Sc2MnFeIr2Al2 (P-4m2)

Sc2MnFeIr2Al2 was modelled from Hf2MnFeIr2Al2 (P-4m2) by replacing Hf by Sc.

Method
PBEsol: plane-wave DFT (VASP), gave the structure
HSE06: hybrid DFT (our DFT code), at the PBEsol geometry

Computing times, on virtual CPUs of a shared AMD EPYC server
Method | k-points | One run
PBEsol (VASP) | 9×9×6 | not given
SCAN+rVV10 (VASP) | 9×9×6 | not given
r2SCAN+rVV10 (our DFT code) | 9×9×6 | 1.8 min on 1 CPU
HSE06 (our DFT code) | 7×7×5 | 79 s on 8 CPUs
PBEsol+DMFT (w2dynamics) | 10×10×6 | not given
One run is the wall time to compute the 8-atom cell from scratch, at fixed geometry with those k-points, plus any analysis of its bands, orbitals and charges, which differs between methods. DMFT's k-points and times are for primitive cells, which can have fewer atoms, and one run covers its bands and all the iterations of its loop.

The formation energy's elemental references include antiferromagnetic fcc Mn. The anisotropy is the energy with the spins across an axis, as a mean over such directions, less that with them along it. Here that axis is the crystal's main axis of symmetry. It is the spin-orbit part alone, with no dipolar or shape energy, for a perfectly ordered crystal at 0 K, from the magnetic force theorem on a finer k-mesh than the one listed (in the first method, 15×15×11). In tests on 17 metals, PBEsol gave the measured sign for 16, but came within a factor of two for only 10. HSE06 tends to make a metal's bands too wide and its moments too large, so a GGA is often nearer to measurement. Bulk Sc2MnFeIr2Al2 was computed with parallel spins. At its relaxed geometry under PBEsol, the lower of two antiparallel starts ends within 15 meV per magnetic atom, so the true order is left open.

Structure
The crystal is tetragonal (P-4m2). Its primitive cell in extended XYZ format, in Å:
8
Lattice="4.3088 0 0 0 4.3088 0 0 0 6.1977" pbc="T T T"
Al 0 2.154 4.575
Al 2.154 0 1.623
Mn 0 0 0
Fe 2.154 2.154 3.099
Sc 0 2.154 1.604
Sc 2.154 0 4.593
Ir 2.154 2.154 0
Ir 0 0 3.099

Stability
At 0 K, PBEsol in our DFT code finds no imaginary vibration at the zone centre, though r2SCAN+rVV10 in our DFT code finds it unstable, with imaginary vibration at the zone centre (down to 326i cm⁻¹).

Properties
Method | Formation energy (eV/atom) | Spin moment per atom (μB) | Volume per atom (Å³) | Magnetocrystalline anisotropy (positive for an easy axis), in meV/atom
PBEsol | −0.597 | 0.37 | 14.38 | 0.086
HSE06 | n/a | 0.43 | n/a | n/a

It has no band gap in PBEsol, and the states at the Fermi level are mainly Mn d and Fe d. It has none in HSE06 either. r2SCAN+rVV10 in our DFT code disagrees on the spin moment per atom, giving 0.75 μB. Dynamical mean-field theory (PBEsol+DMFT in w2dynamics; U = 6.6 eV and J = 0.82 eV on Fe d; U = 6 eV and J = 0.76 eV on Mn d) describes the paramagnet at 600 K. Such results depend on U and J. The paramagnet is a metal whose carriers scatter strongly off the large moments of Mn, so no mass enhancement is given. It has unscreened d moments of up to 3.1 μB.